Monoclinic CaTlInBr3Cl from first principles

CaTlInBr3Cl was modelled from CaTl2Br4 (C2/m) by replacing 50% of the Tl by In in an ordered pattern, then replacing 25% of the Br by Cl in an ordered pattern.

We optimised the atoms and lattice with plane-wave r2SCAN in our DFT code, keeping the symmetry. We then ran G0W0@HSE06 (VASP) on the result.

Computing times, on virtual CPUs of a shared AMD EPYC server
Method | k-points | One run
r2SCAN (our DFT code) | 7×7×7 | 2.5 min on 1 CPU
HSE06 (our DFT code) | 4×4×4 | 55 s on 2 CPUs
DD-RSH-CAM (our DFT code) | 4×4×4 | 2.2 min on 2 CPUs
G0W0@HSE06 (VASP) | 2×2×2 | not given
evGW0@r2SCAN (VASP) | 2×2×2 | not given
One run is the wall time to compute the 7-atom cell from scratch, at fixed geometry with those k-points, plus any analysis of its bands, orbitals and charges, which differs between methods. One run of DD-RSH-CAM (our DFT code) leaves out the run for its permittivity.

The G0W0@HSE06 gap is rough, as its basis and k-mesh aren't fully converged. Spin-orbit coupling is left out of the properties listed below, though the crystal holds Tl. The formation energy's elemental references include the Br2 molecule.

The crystal is monoclinic (Cm). Its primitive cell in POSCAR format:
CaTlInBr3Cl
1.0
0 -4.256 0
-7.0695 2.128 0.0254
-2.9739 2.128 -8.0584
Ca Cl Br In Tl
1 1 3 1 1
Direct
0.997 0.0031 0.9908
0.9709 0.2644 0.6773
0.0386 0.7466 0.3307
0.6542 0.2478 0.0606
0.3434 0.756 0.9308
0.6316 0.5681 0.6951
0.3644 0.414 0.3147

At 0 K, r2SCAN finds a vibration that is very soft or unstable, though PBEsol in our DFT code finds no imaginary vibration at the zone centre. Its r2SCAN energy of mixing from CaTlInBr4 and CaTlInCl4 in the Cm structure is +7 meV/atom.

Band gap (eV): r2SCAN gives 3.34, G0W0@HSE06 gives 4.72
Formation energy (eV/atom): r2SCAN gives −1.625
Volume per atom (Å³): r2SCAN gives 34.68
Harmonic-mean electron mass (m_e): r2SCAN gives 0.575

In r2SCAN the gap is indirect; the valence edge is mainly Br p and In s; the conduction edge is mainly Tl p and In p. The self-consistent evGW0@r2SCAN in the program VASP gives a band gap of 4.78 eV. Local-orbital LDA in the program SIESTA disagrees on the volume per atom, giving 29.11 Å³.